Relaxed structures from a DFT study of C on O's site in Ga2O3 (C2/m)

They can include metastable forms and reference structures, such as a clean host or a free molecule. Learned potentials proposed many of the starting structures, and made any amorphous part.

A periodic cell (CGa32O47, charge -1, atomic moments summing to 0.7 μB), relaxed in r2SCAN:
80
Lattice="7.5168 1.5199 -5.6385 -6.1282 7.5993 -0.0024 4.7396 7.5993 5.6432" pbc="T T T"
O 3.426 6.005 -5.266
Ga 5.293 3.048 -4.59
Ga 5.318 6.074 -4.599
O 7.155 3.056 -4.193
O 1.015 7.569 -4.194
Ga 8.232 4.528 -3.986
Ga 2.084 6.09 -3.983
Ga 2.07 9.11 -3.979
O 4.928 1.523 -3.443
O 4.921 4.569 -3.428
O 4.984 7.602 -3.446
O 2.572 3.023 -2.186
O 2.568 6.08 -2.205
O 8.695 7.599 -2.216
O 2.516 9.116 -2.174
O 2.586 12.155 -2.208
Ga 5.429 4.564 -1.67
Ga -0.687 6.066 -1.696
Ga 5.425 7.601 -1.669
Ga -0.665 9.129 -1.695
Ga 5.426 10.631 -1.67
O 0.316 4.548 -1.403
O 6.431 6.083 -1.386
O 0.292 7.59 -1.374
O 6.426 9.116 -1.374
O 0.307 10.659 -1.368
O 6.41 12.154 -1.363
Ga 8.336 6.077 -1.06
Ga 8.336 9.119 -1.053
Ga 2.236 1.492 -1.001
Ga 2.216 4.558 -1.044
Ga 2.198 7.597 -1.044
Ga 2.204 10.64 -1.045
O 4.107 4.586 -0.358
O -1.948 6.016 -0.35
O 4.094 7.606 -0.357
O 10.215 9.118 -0.354
O -1.937 9.189 -0.357
O 4.093 10.636 -0.357
O 4.086 13.671 -0.361
O 2.034 6.092 0.349
C -4.146 7.592 0.303
O 8.16 7.6 0.33
O 2.031 12.162 0.348
O 2.051 3.109 0.364
O 2.032 9.122 0.37
O 8.153 10.626 0.36
Ga 3.925 6.086 1.044
Ga -2.175 7.606 0.986
Ga -2.187 10.649 1.027
Ga 3.924 12.154 1.034
Ga 3.915 9.123 1.053
Ga 3.894 15.19 1.05
O -0.287 4.537 1.387
O 5.836 6.092 1.353
O -0.284 7.604 1.38
O 5.824 9.131 1.359
O -0.28 10.673 1.403
O 5.826 12.154 1.387
Ga 0.694 6.069 1.649
Ga 6.83 7.615 1.652
Ga 0.693 9.135 1.665
Ga 6.832 10.64 1.687
Ga 0.722 12.19 1.688
O 3.564 4.563 2.19
O 3.56 7.602 2.201
O -2.523 9.128 2.192
O 3.544 10.646 2.2
O 3.525 13.654 2.193
O 1.163 9.129 3.441
O 1.255 15.202 3.372
O 1.168 12.18 3.467
Ga 4.039 7.596 3.981
Ga 4.031 10.641 3.975
Ga -2.106 12.149 3.961
O 5.024 9.125 4.221
O -1.118 13.662 4.216
Ga 0.804 10.645 4.608
Ga 0.826 13.709 4.647
O 2.704 10.624 5.285

A periodic cell (CGa32O47, charge +1, atomic moments summing to 2.1 μB), relaxed in r2SCAN:
80
Lattice="7.5168 1.5199 -5.6385 -6.1282 7.5993 -0.0024 4.7396 7.5993 5.6432" pbc="T T T"
O 3.429 6.087 -5.311
Ga 5.276 3.048 -4.598
Ga 5.317 6.073 -4.6
O 7.183 3.069 -4.241
O 1.056 7.579 -4.236
Ga 8.231 4.568 -3.979
Ga 2.113 6.084 -3.983
Ga 1.926 9.125 -3.835
O 4.947 1.52 -3.434
O 4.933 4.569 -3.44
O 4.97 7.604 -3.447
O 2.59 3.086 -2.243
O 2.579 6.105 -2.207
O 8.713 7.591 -2.198
O 2.57 9.124 -2.153
O 2.578 12.152 -2.21
Ga 5.423 4.556 -1.67
Ga -0.683 6.087 -1.679
Ga 5.427 7.593 -1.656
Ga -0.702 9.117 -1.665
Ga 5.422 10.633 -1.66
O 0.305 4.566 -1.378
O 6.427 6.073 -1.379
O 0.305 7.606 -1.369
O 6.427 9.115 -1.388
O 0.297 10.634 -1.383
O 6.426 12.153 -1.391
Ga 2.216 1.601 -1.145
Ga 2.217 4.588 -1.053
Ga 8.336 6.076 -1.052
Ga 8.335 9.111 -1.055
Ga 2.212 7.595 -1.007
Ga 2.207 10.657 -1.015
O 4.098 4.553 -0.353
O -2.043 6.099 -0.368
O -2.057 9.097 -0.365
O 4.104 7.6 -0.341
O 10.226 9.12 -0.341
O 4.101 10.646 -0.345
O 4.091 13.683 -0.349
O 2.035 3.038 0.333
O 8.15 7.602 0.349
O 8.154 10.636 0.34
O 2.036 12.162 0.344
O 2.048 6.075 0.35
C -4.164 7.595 0.388
O 2.049 9.127 0.364
Ga -2.212 10.641 1.04
Ga 3.924 12.167 1.048
Ga 3.89 15.194 1.037
Ga 3.928 6.081 1.053
Ga -2.087 7.596 1.078
Ga 3.928 9.125 1.057
O -0.291 4.563 1.365
O 5.831 6.073 1.391
O -0.236 7.593 1.373
O 5.833 9.128 1.391
O -0.303 10.619 1.354
O 5.832 12.183 1.368
Ga 6.816 7.601 1.645
Ga 6.816 10.66 1.634
Ga 0.688 12.142 1.626
Ga 0.736 6.059 1.671
Ga 0.731 9.128 1.673
O 3.558 4.555 2.201
O 3.571 7.6 2.211
O -2.555 9.107 2.191
O 3.573 10.648 2.207
O 3.537 13.684 2.208
O 1.197 9.11 3.439
O 1.197 12.111 3.393
O 1.177 15.201 3.437
Ga 4.04 7.596 3.984
Ga 4.03 10.651 3.981
Ga -2.104 12.148 3.975
O 5.041 9.127 4.267
O -1.083 13.667 4.261
Ga 0.837 13.598 4.491
Ga 0.814 10.617 4.586
O 2.7 10.645 5.288

A periodic cell (CGa32O47, charge +3, atomic moments summing to 0.8 μB), relaxed in r2SCAN:
80
Lattice="7.5168 1.5199 -5.6385 -6.1282 7.5993 -0.0024 4.7396 7.5993 5.6432" pbc="T T T"
O 3.452 6.122 -5.325
Ga 5.337 5.985 -4.739
Ga 5.335 3.027 -4.633
O 7.255 3.028 -4.278
O 1.141 7.654 -4.313
Ga 8.206 4.573 -3.988
Ga 2.091 6.112 -4.019
Ga 2.16 9.137 -3.917
C 4.28 9.119 -3.892
O 4.962 1.521 -3.479
O 4.935 4.6 -3.492
O 4.677 7.929 -3.307
O 4.678 10.303 -3.312
O 2.601 3.155 -2.285
O 2.421 6.171 -2.205
O 8.757 7.58 -2.164
O 2.563 12.167 -2.22
O 2.154 9.108 -2.082
Ga -0.639 5.987 -1.8
Ga -0.545 9.222 -1.802
Ga 5.391 4.651 -1.724
Ga 5.423 7.673 -1.557
Ga 5.427 10.598 -1.576
O 6.406 6.154 -1.453
O 6.406 12.121 -1.466
O 0.303 4.506 -1.354
O 6.468 9.134 -1.295
O 0.242 10.769 -1.301
Ga 2.23 1.675 -1.234
Ga 2.193 4.632 -1.088
O 0.022 7.585 -1.11
Ga 8.326 6.078 -1.037
Ga 8.373 9.092 -1.022
Ga 2.161 10.685 -1.014
Ga 2.128 7.614 -0.935
O -2.051 5.961 -0.468
O -2.038 9.233 -0.48
O 4.064 4.64 -0.401
O 10.252 9.112 -0.357
O 4.095 13.662 -0.369
O 4.049 7.631 -0.326
O 4.054 10.61 -0.347
O 2.054 2.993 0.333
Ga -1.634 7.604 0.329
O 8.184 10.648 0.336
O 2.015 12.162 0.34
O 2.012 6.089 0.364
O 8.179 7.59 0.376
O 2.008 9.127 0.421
Ga -2.213 10.745 0.896
Ga 3.923 12.154 1.012
Ga 3.969 15.204 0.982
Ga 3.926 6.111 1.055
Ga 3.917 9.119 1.082
O 5.84 12.192 1.31
O -0.336 4.597 1.382
O 5.84 6.076 1.389
O 5.847 9.109 1.447
O -0.394 10.555 1.397
O -0.291 7.574 1.562
Ga 6.818 10.667 1.591
Ga 0.634 12.098 1.582
Ga 0.756 6.048 1.732
Ga 6.862 7.589 1.69
Ga 0.73 9.115 1.732
O 3.575 13.694 2.143
O 3.541 4.542 2.159
O 3.565 7.593 2.226
O 3.593 10.651 2.199
O 1.187 12.03 3.341
O 1.238 9.077 3.461
O 1.149 15.175 3.55
Ga -2.132 12.125 3.937
Ga 4.068 7.567 3.982
Ga 4.057 10.58 3.956
O 5.085 9.082 4.308
O -1.08 13.626 4.259
Ga 0.802 13.496 4.408
Ga 0.801 10.561 4.562
O 2.715 10.604 5.247

A periodic cell (CGa32O47, charge +6), relaxed in r2SCAN:
80
Lattice="7.5168 1.5199 -5.6385 -6.1282 7.5993 -0.0024 4.7396 7.5993 5.6432" pbc="T T T"
O 3.497 6.108 -5.37
Ga 5.387 5.885 -4.846
Ga 5.245 3.05 -4.735
O 7.173 2.997 -4.373
O 1.048 7.592 -4.36
Ga 8.181 4.485 -4.008
Ga 2.152 6.16 -4.047
O 4.007 8.381 -4.009
O 4.9 4.571 -3.558
O 5.087 1.498 -3.434
Ga 0.992 9.09 -3.35
C 3.793 9.305 -3.16
O 4.629 10.281 -3.122
O 2.741 9.239 -2.389
O 2.677 3.068 -2.274
O 2.597 12.072 -2.26
O 2.582 6.206 -2.243
O 8.798 7.54 -2.217
Ga 5.452 4.589 -1.821
Ga -0.573 6.111 -1.794
Ga -0.906 9.178 -1.575
O 0.34 10.557 -1.603
O 6.504 6.043 -1.495
O 0.354 7.753 -1.547
O 6.482 9.004 -1.455
O 6.434 12.105 -1.509
O 0.365 4.584 -1.415
Ga 5.536 10.551 -1.385
Ga 2.27 4.641 -1.164
Ga 8.399 5.998 -1.155
Ga 8.393 9.098 -1.155
Ga 2.125 1.709 -1.115
Ga 2.24 7.511 -0.893
Ga 2.213 10.732 -0.927
Ga 5.903 7.489 -0.585
O 4.136 4.584 -0.472
O -1.965 6.03 -0.427
O 10.192 9.075 -0.355
O 4.093 13.62 -0.396
O 4.095 10.607 -0.28
O 4.098 7.633 -0.245
O -2.145 9.076 -0.216
O 2.022 9.118 0.234
O 8.064 7.588 0.344
O 8.146 10.635 0.257
O 2.023 12.166 0.321
O 2.063 3 0.363
O 2.048 6.042 0.358
Ga -1.899 7.487 0.748
Ga -2.188 10.84 0.886
Ga 3.879 15.101 0.889
Ga 3.921 9.131 1.14
Ga 3.951 12.17 1.064
Ga 3.877 6.161 1.162
O 5.874 6.228 1.249
O -0.338 10.608 1.237
O 5.91 9.07 1.339
O 5.879 12.214 1.34
O -0.333 4.527 1.353
O -0.213 7.551 1.357
Ga 0.631 12.184 1.537
Ga 0.734 9.138 1.603
Ga 6.853 10.678 1.598
Ga 0.737 5.985 1.695
Ga 6.985 7.634 1.892
O 3.613 4.573 2.17
O 3.562 10.664 2.189
O 3.482 13.7 2.166
O 3.526 7.643 2.287
O 1.202 9.082 3.343
O 1.156 12.091 3.289
O 1.195 15.22 3.692
Ga 4.09 10.666 3.916
Ga 4.064 7.582 4.045
Ga -2.08 12.122 3.957
O -1.058 13.648 4.226
O 5.05 9.128 4.253
Ga 0.811 10.573 4.456
Ga 0.819 13.49 4.456
O 2.705 10.583 5.14

A periodic cell (CGa32O47, charge +5, atomic moments summing to 0.7 μB), relaxed in r2SCAN:
80
Lattice="7.5168 1.5199 -5.6385 -6.1282 7.5993 -0.0024 4.7396 7.5993 5.6432" pbc="T T T"
O 3.476 6.174 -5.341
Ga 5.354 5.953 -4.801
Ga 5.265 3.079 -4.734
O 7.18 3.061 -4.372
O 1.066 7.619 -4.332
Ga 8.198 4.536 -4.005
Ga 2.13 6.159 -4.023
O 4.904 4.59 -3.538
O 5.151 1.522 -3.42
Ga 1.058 9.154 -3.371
O 4.606 7.997 -3.294
C 3.8 9.14 -3.253
O 4.612 10.254 -3.27
O 2.747 9.131 -2.389
O 2.675 3.08 -2.269
O 2.566 6.163 -2.224
O 8.757 7.556 -2.189
O 2.556 12.123 -2.233
Ga 5.456 4.53 -1.799
Ga -0.62 6.107 -1.732
Ga -0.88 9.13 -1.559
O 0.359 10.533 -1.579
O 6.429 6.054 -1.475
Ga 5.478 7.58 -1.516
O 0.341 7.708 -1.485
Ga 5.487 10.617 -1.519
O 6.432 12.148 -1.504
O 0.324 4.577 -1.385
O 6.478 9.094 -1.44
Ga 2.125 1.67 -1.174
Ga 2.243 4.611 -1.134
Ga 8.334 6.06 -1.071
Ga 8.373 9.091 -1.081
Ga 2.216 7.516 -0.908
Ga 2.234 10.741 -0.937
O 4.145 4.553 -0.452
O -2.022 6.121 -0.35
O 10.215 9.11 -0.356
O 4.087 13.63 -0.376
O 4.096 7.62 -0.318
O 4.102 10.628 -0.331
O -2.154 9.05 -0.229
O 2.049 9.132 0.24
O 2.046 3.013 0.327
O 2.08 6.031 0.348
O 8.156 10.65 0.284
O 2.006 12.168 0.334
O 8.155 7.6 0.36
Ga -1.879 7.535 0.904
Ga -2.212 10.796 0.898
Ga 3.896 15.119 0.936
Ga 3.958 6.124 1.091
Ga 3.973 9.13 1.086
Ga 3.949 12.183 1.066
O -0.347 10.561 1.279
O 5.872 12.22 1.338
O -0.339 4.577 1.377
O 5.848 6.101 1.378
O -0.139 7.565 1.355
O 5.879 9.135 1.392
Ga 0.801 9.137 1.639
Ga 6.847 10.691 1.607
Ga 0.636 12.126 1.589
Ga 0.801 5.996 1.696
Ga 6.863 7.607 1.708
O 3.562 4.552 2.164
O 3.544 7.624 2.215
O 3.554 10.656 2.164
O 3.516 13.691 2.198
O 1.2 12.08 3.336
O 1.222 9.086 3.392
O 1.155 15.22 3.563
Ga 4.058 10.664 3.908
Ga -2.113 12.153 3.95
Ga 4.041 7.594 3.99
O -1.084 13.664 4.241
O 5.028 9.133 4.251
Ga 0.802 13.536 4.418
Ga 0.811 10.584 4.494
O 2.699 10.635 5.175

A periodic cell (CGa32O47, charge -2), relaxed in r2SCAN:
80
Lattice="7.5168 1.5199 -5.6385 -6.1282 7.5993 -0.0024 4.7396 7.5993 5.6432" pbc="T T T"
O 3.437 6.129 -5.276
Ga 5.326 3.072 -4.565
Ga 5.322 6.114 -4.551
O 1.098 7.574 -4.288
O 7.221 3.039 -4.217
Ga 2.069 6.018 -4.015
Ga 2.083 9.102 -4
O 4.996 1.516 -3.424
O 5.017 4.599 -3.402
O 4.997 7.617 -3.371
O 2.529 3.009 -2.314
O 2.525 6.05 -2.241
O 8.789 7.548 -2.211
O 2.528 9.098 -2.219
O 2.547 12.159 -2.214
Ga 5.454 4.578 -1.634
Ga -0.69 6.051 -1.631
Ga 5.543 7.716 -1.551
Ga -0.695 9.113 -1.649
Ga 5.535 10.591 -1.586
O 0.302 4.525 -1.387
O 6.442 6.074 -1.356
O 0.291 7.585 -1.354
O 0.295 10.633 -1.356
O 6.463 12.221 -1.412
Ga 2.196 1.518 -1.142
Ga 2.21 4.501 -1.123
Ga 2.203 7.57 -1.068
Ga 8.345 9.141 -1.115
Ga 2.207 10.636 -1.062
Ga 8.337 6.08 -1.022
C 6.484 9.171 -0.811
O 4.072 4.533 -0.38
O -2.041 9.113 -0.359
O 4.024 10.663 -0.35
O 4.114 13.645 -0.359
O -2.024 6.106 -0.331
O 4.023 7.55 -0.346
O 10.183 9.116 -0.346
O 2.034 3.018 0.326
O 1.998 6.035 0.321
O 2 9.111 0.336
O -4.086 7.601 0.352
O 8.279 10.83 0.438
O 2.009 12.163 0.364
O 8.244 7.428 0.465
Ga 3.866 6.077 1.025
Ga 3.87 9.104 1.023
Ga -2.216 10.624 1.048
Ga 3.903 12.135 1.034
Ga -2.209 7.611 1.1
Ga 3.924 15.174 1.074
O 5.815 12.103 1.324
O -0.276 4.577 1.37
O 5.773 6.081 1.372
O -0.277 7.619 1.43
Ga 6.752 10.501 1.433
O -0.301 10.66 1.376
Ga 0.71 3.049 1.646
Ga 6.769 7.634 1.554
Ga 0.727 6.088 1.683
Ga 0.718 9.155 1.687
Ga 0.688 12.191 1.672
O 5.621 9.064 1.801
O 3.541 4.553 2.183
O 3.43 7.566 2.209
O -2.551 9.14 2.238
O 3.483 10.644 2.209
O 3.645 13.638 2.234
O 1.298 9.203 3.42
O 1.189 12.203 3.438
O 1.176 15.185 3.389
Ga 3.99 7.604 3.954
Ga 4.03 10.615 3.953
Ga -2.099 12.167 3.955
O -1.109 13.701 4.242
O 4.984 9.097 4.387
Ga 0.846 10.671 4.615
Ga 0.815 13.714 4.582
O 2.744 10.707 5.301

A periodic cell (CGa32O47), relaxed in r2SCAN:
80
Lattice="7.5168 1.5199 -5.6385 -6.1282 7.5993 -0.0024 4.7396 7.5993 5.6432" pbc="T T T"
O 3.433 6.11 -5.284
Ga 5.336 3.057 -4.581
Ga 5.31 6.098 -4.568
O 7.234 3.047 -4.293
O 1.097 7.6 -4.271
Ga 8.211 4.575 -3.976
Ga 2.083 6.076 -3.996
Ga 2.084 9.122 -3.978
O 4.968 1.515 -3.433
O 4.971 4.575 -3.425
O 4.96 7.607 -3.387
O 2.506 2.993 -2.249
O 2.522 6.053 -2.218
O 8.736 7.593 -2.194
O 2.522 9.109 -2.203
O 2.55 12.163 -2.211
Ga 5.424 4.56 -1.653
Ga -0.714 9.109 -1.658
Ga -0.705 6.057 -1.64
Ga 5.465 7.629 -1.599
Ga 5.469 10.624 -1.592
O 0.295 4.54 -1.371
O 6.431 6.053 -1.368
O 0.278 10.63 -1.381
O 6.451 12.201 -1.409
O 0.266 7.587 -1.329
Ga 2.187 4.542 -1.053
Ga 2.171 7.574 -1.065
Ga 2.175 10.649 -1.062
Ga 2.195 1.511 -1.029
Ga 8.337 6.076 -1.034
Ga 8.331 9.131 -1.043
C 6.381 9.122 -0.773
O 4.062 4.542 -0.373
O 4.006 7.555 -0.357
O 10.204 9.121 -0.351
O 4.012 10.664 -0.355
O 4.111 13.649 -0.357
O -2.048 6.106 -0.344
O -2.05 9.113 -0.347
O 2.027 3.025 0.345
O 1.976 9.111 0.35
O 2.002 6.065 0.361
O 8.251 7.474 0.421
O -4.099 7.603 0.35
O 8.258 10.766 0.406
O 2.02 12.149 0.371
O 6.029 9.117 0.755
Ga 3.895 6.079 1.023
Ga 3.829 9.112 0.958
Ga 3.918 12.145 1.028
Ga -2.223 7.602 1.083
Ga -2.222 10.633 1.063
Ga 3.943 15.174 1.066
O 5.841 12.148 1.331
O -0.3 4.572 1.375
O 5.81 6.08 1.359
O -0.316 10.647 1.368
O -0.326 7.601 1.497
Ga 6.876 7.544 1.616
Ga 6.891 10.683 1.614
Ga 0.699 6.078 1.688
Ga 0.675 9.132 1.682
Ga 0.683 12.16 1.661
O 3.545 4.573 2.191
O 3.651 7.637 2.177
O -2.555 9.123 2.249
O 3.68 10.586 2.178
O 3.611 13.641 2.225
O 1.223 9.149 3.431
O 1.202 12.183 3.424
O 1.126 15.226 3.393
Ga 4.016 7.599 3.978
Ga 4.044 10.624 3.977
Ga -2.096 12.163 3.962
O 5.044 9.104 4.226
O -1.099 13.688 4.254
Ga 0.836 10.662 4.597
Ga 0.808 13.685 4.591
O 2.73 10.676 5.283

A periodic cell (CGa32O47, charge +2), relaxed in r2SCAN:
80
Lattice="7.5168 1.5199 -5.6385 -6.1282 7.5993 -0.0024 4.7396 7.5993 5.6432" pbc="T T T"
O 3.463 6.074 -5.235
Ga 5.371 5.915 -4.737
Ga 5.307 2.994 -4.581
O 7.216 3.029 -4.288
O 1.121 7.584 -4.276
Ga 8.235 4.542 -3.987
Ga 2.094 6.059 -3.949
Ga 2.087 9.119 -3.943
O 4.883 1.459 -3.473
O 4.916 4.536 -3.482
O 5.307 8.076 -3.019
O 2.538 3.043 -2.26
O 2.589 6.085 -2.195
O 8.588 7.621 -2.223
O 2.577 9.097 -2.187
O 2.654 12.1 -2.241
C 5.688 8.639 -1.964
Ga 5.312 10.596 -1.768
Ga 5.375 4.52 -1.697
Ga -0.751 6.073 -1.664
Ga -0.697 9.095 -1.708
O 0.257 4.564 -1.383
O 6.517 5.894 -1.397
O 0.276 7.573 -1.419
O 0.286 10.612 -1.443
O 6.381 12.089 -1.378
Ga 2.175 4.572 -1.074
Ga 8.397 5.995 -1.128
Ga 8.554 9.106 -1.058
Ga 2.225 1.582 -1.007
Ga 2.197 7.587 -1.044
Ga 2.186 10.62 -1.04
Ga 5.878 7.356 -0.504
O 4.072 4.606 -0.353
O -2.025 9.189 -0.399
O 4.085 13.716 -0.367
O 10.299 9.077 -0.328
O 4.081 10.631 -0.334
O -2.017 6.054 -0.225
O 4.019 7.548 -0.179
O 2.011 3.088 0.306
O 8.037 7.643 0.264
O 2.008 9.128 0.341
O 8.154 10.578 0.293
O 2.059 12.155 0.347
O 1.954 6.069 0.355
O -4.07 7.577 0.412
Ga -2.194 7.768 0.973
Ga -2.188 10.748 1
Ga 3.912 12.129 1.039
Ga 3.986 15.15 1.044
Ga 3.767 6.121 1.138
Ga 3.863 9.107 1.076
O 5.886 9.045 1.229
O 5.896 6.257 1.278
O -0.313 7.671 1.312
O -0.336 4.536 1.408
O -0.284 10.733 1.364
O 5.818 12.163 1.366
Ga 0.601 6.109 1.626
Ga 0.672 9.183 1.615
Ga 6.807 10.633 1.606
Ga 0.72 12.25 1.641
Ga 7.03 7.685 1.858
O -2.636 9.275 2.09
O 3.568 4.61 2.231
O 3.567 10.615 2.21
O 3.492 13.676 2.193
O 3.498 7.628 2.305
O 1.064 9.064 3.412
O 1.152 12.175 3.441
O 1.286 15.192 3.578
Ga 4.128 7.577 4.011
Ga 4.072 10.613 3.962
Ga -2.056 12.131 3.992
O 5.096 9.108 4.235
O -1.038 13.647 4.257
Ga 0.77 10.605 4.54
Ga 0.826 13.652 4.691
O 2.685 10.559 5.222

A periodic cell (CGa32O47, charge +4), relaxed in r2SCAN:
80
Lattice="7.5168 1.5199 -5.6385 -6.1282 7.5993 -0.0024 4.7396 7.5993 5.6432" pbc="T T T"
O 3.404 6.109 -5.297
Ga 5.385 3.101 -4.466
Ga 5.255 6.026 -4.527
O 7.273 3.12 -4.184
O 1.077 7.599 -4.187
Ga 2.081 6.083 -3.984
Ga 8.317 4.629 -3.919
Ga 2.044 9.143 -3.943
O 5.007 1.493 -3.409
O 4.918 4.563 -3.353
O 4.843 7.583 -3.427
C 7.323 8.31 -2.626
O 8.415 7.776 -2.387
O 2.586 3.035 -2.183
O 2.64 6.058 -2.25
O 2.545 9.118 -2.168
O 2.829 12.077 -2.143
Ga -0.907 6.118 -1.858
Ga 4.788 11.185 -1.789
Ga 5.532 7.575 -1.719
Ga 5.466 4.534 -1.616
Ga -0.698 9.05 -1.619
O 6.518 6.022 -1.383
O 0.288 10.585 -1.354
O 0.24 4.714 -1.264
O 6.278 12.199 -1.333
O 0.246 7.461 -1.151
Ga 2.339 4.559 -1.089
Ga 2.35 7.559 -1.101
Ga 2.215 1.542 -1.01
Ga 8.331 5.977 -0.904
Ga 2.114 10.54 -0.925
Ga 8.474 9.297 -0.709
O 4.227 7.639 -0.391
O 4.044 13.795 -0.418
O 4.163 4.558 -0.311
O -2.01 9.069 -0.294
O 10.299 9.163 -0.311
O -1.884 6.104 -0.24
O 4.036 10.605 -0.25
O 2.109 6.09 0.25
O 8.121 7.691 0.277
O 2.076 3.077 0.359
Ga 0.287 5.953 0.43
O -4.151 7.59 0.352
O 2.039 9.028 0.405
O 2.014 12.113 0.384
O 8.147 10.721 0.473
Ga -2.138 10.646 1.006
Ga 3.977 15.222 1.002
Ga 3.943 6.074 1.082
Ga -2.374 7.581 1.071
Ga 3.971 9.086 1.081
Ga 3.891 12.084 1.118
O 5.888 9.117 1.269
O 5.864 6.084 1.404
O -0.243 10.572 1.427
O -0.323 4.559 1.454
O 5.767 12.185 1.452
Ga 6.853 7.603 1.706
Ga 6.764 10.664 1.725
Ga 0.681 12.145 1.721
O -0.269 7.398 1.753
Ga 0.806 9.106 1.763
O 3.413 13.698 2.069
O 3.588 4.553 2.208
O 3.574 7.596 2.217
O -2.521 9.096 2.182
O 3.554 10.606 2.293
O 1.187 12.173 3.49
O 1.249 15.198 3.472
O 1.015 9.079 3.574
Ga 4.088 7.697 3.972
Ga -2.068 12.293 3.969
Ga 4.026 10.701 4.08
O 5.071 9.2 4.275
O -1.093 13.772 4.309
Ga 0.767 13.7 4.617
Ga 0.721 10.687 4.657
O 2.666 10.638 5.347

A periodic cell (CGa32O47, charge -1, atomic moments summing to 0.6 μB), relaxed in r2SCAN:
80
Lattice="7.5168 1.5199 -5.6385 -6.1282 7.5993 -0.0024 4.7396 7.5993 5.6432" pbc="T T T"
O 3.414 6.086 -5.286
Ga 5.311 3.049 -4.569
Ga 5.303 6.084 -4.575
O 7.221 3.048 -4.254
O 1.094 7.598 -4.257
Ga 8.218 4.572 -3.959
Ga 2.087 6.071 -3.977
Ga 2.086 9.123 -3.965
O 4.97 1.514 -3.413
O 4.959 4.564 -3.411
O 4.884 7.568 -3.432
O 2.551 3.025 -2.203
O 2.53 6.06 -2.197
O 8.843 7.543 -2.199
O 2.531 9.11 -2.19
O 2.551 12.156 -2.188
Ga 5.426 4.546 -1.642
Ga -0.706 6.064 -1.631
Ga 5.446 7.606 -1.642
Ga -0.704 9.105 -1.638
Ga 5.447 10.638 -1.647
O 0.284 4.542 -1.356
O 6.427 6.039 -1.357
C 6.493 9.122 -1.352
O 0.291 10.623 -1.354
O 6.428 12.211 -1.395
O 0.287 7.586 -1.339
Ga 8.368 9.123 -1.057
Ga 2.197 1.516 -1.034
Ga 2.189 4.545 -1.038
Ga 8.329 6.081 -1.019
Ga 2.197 7.585 -1.034
Ga 2.201 10.637 -1.03
O 4.079 4.545 -0.348
O -2.041 6.093 -0.332
O 4.052 7.553 -0.34
O -2.044 9.112 -0.342
O 10.217 9.119 -0.327
O 4.057 10.665 -0.339
O 4.104 13.66 -0.325
O 2.015 3.042 0.353
O 2.011 6.062 0.366
O 8.205 7.527 0.418
O -4.108 7.601 0.358
O 2.022 9.11 0.366
O 8.206 10.706 0.409
O 2.02 12.154 0.379
Ga 3.906 6.079 1.048
Ga 3.922 9.115 1.024
Ga -2.229 7.6 1.103
Ga -2.216 10.634 1.052
Ga 3.92 12.148 1.052
Ga 3.925 15.181 1.076
O -0.302 4.574 1.405
O 5.815 6.07 1.396
O -0.301 7.603 1.437
O 5.836 9.108 1.365
O -0.301 10.627 1.391
O 5.834 12.149 1.375
Ga 0.712 6.08 1.714
Ga 6.831 7.584 1.661
Ga 0.72 9.122 1.71
Ga 6.834 10.631 1.656
Ga 0.69 12.153 1.684
O 3.56 4.559 2.199
O 3.563 7.605 2.206
O -2.635 9.154 2.2
O 3.588 10.629 2.207
O 3.593 13.658 2.237
O 1.328 9.184 3.437
O 1.165 15.198 3.443
O 1.194 12.171 3.45
Ga 4.014 7.605 3.981
Ga 4.016 10.629 3.986
Ga -2.117 12.178 3.977
O 5.025 9.115 4.276
O -1.105 13.693 4.271
Ga 0.808 10.64 4.613
Ga 0.809 13.68 4.609
O 2.718 10.666 5.318

A periodic cell (CGa32O47, charge +1, atomic moments summing to 0.7 μB), relaxed in r2SCAN:
80
Lattice="7.5168 1.5199 -5.6385 -6.1282 7.5993 -0.0024 4.7396 7.5993 5.6432" pbc="T T T"
O 3.439 6.088 -5.272
Ga 5.353 3.053 -4.569
Ga 5.306 6.094 -4.556
O 7.244 3.044 -4.294
O 1.108 7.594 -4.265
Ga 8.216 4.571 -3.97
Ga 2.089 6.074 -3.983
Ga 2.09 9.119 -3.966
O 4.969 1.513 -3.436
O 4.938 4.558 -3.428
O 4.975 7.608 -3.359
O 2.538 3.005 -2.234
O 2.538 6.052 -2.208
O 8.642 7.622 -2.181
O 2.524 9.107 -2.192
O 2.565 12.162 -2.206
Ga 5.399 4.538 -1.651
Ga -0.719 9.102 -1.654
Ga -0.722 6.057 -1.642
Ga 5.455 7.568 -1.577
Ga 5.467 10.678 -1.575
O 0.294 4.547 -1.375
O 6.427 6.021 -1.359
O 0.273 10.624 -1.385
O 6.453 12.223 -1.379
O 0.26 7.579 -1.337
Ga 2.161 7.571 -1.066
Ga 2.166 10.647 -1.067
Ga 2.215 1.518 -1.013
Ga 2.187 4.55 -1.036
Ga 8.332 6.064 -1.035
Ga 8.452 9.129 -1.021
C 6.241 9.116 -0.657
O 4.061 4.555 -0.35
O 10.27 9.12 -0.351
O 4.096 13.671 -0.351
O -2.049 6.093 -0.327
O 4.001 7.571 -0.337
O -2.044 9.118 -0.329
O 4.012 10.65 -0.34
O 2.034 3.028 0.358
O 2 6.07 0.371
O -4.091 7.601 0.364
O 8.237 7.569 0.374
O 1.945 9.117 0.358
O 8.239 10.668 0.367
O 2.023 12.16 0.371
O 6.041 9.114 0.771
Ga 3.895 6.083 1.042
Ga 3.758 9.112 0.992
Ga 3.91 12.144 1.044
Ga -2.229 7.603 1.094
Ga -2.225 10.644 1.08
Ga 3.962 15.176 1.074
O 5.839 12.144 1.34
O -0.308 4.559 1.381
O 5.822 6.09 1.366
O -0.324 10.662 1.383
O -0.343 7.595 1.48
Ga 6.91 7.526 1.646
Ga 6.91 10.701 1.642
Ga 0.675 6.079 1.669
Ga 0.632 9.129 1.678
Ga 0.689 12.162 1.668
O 3.534 4.586 2.214
O 3.636 7.638 2.199
O 3.65 10.588 2.194
O 3.576 13.653 2.219
O -2.531 9.123 2.278
O 1.14 9.115 3.447
O 1.215 12.175 3.43
O 1.156 15.226 3.411
Ga 4.084 7.608 3.982
Ga 4.047 10.629 3.991
Ga -2.095 12.185 3.979
O 5.079 9.124 4.205
O -1.069 13.686 4.262
Ga 0.839 10.667 4.599
Ga 0.823 13.678 4.608
O 2.717 10.644 5.285
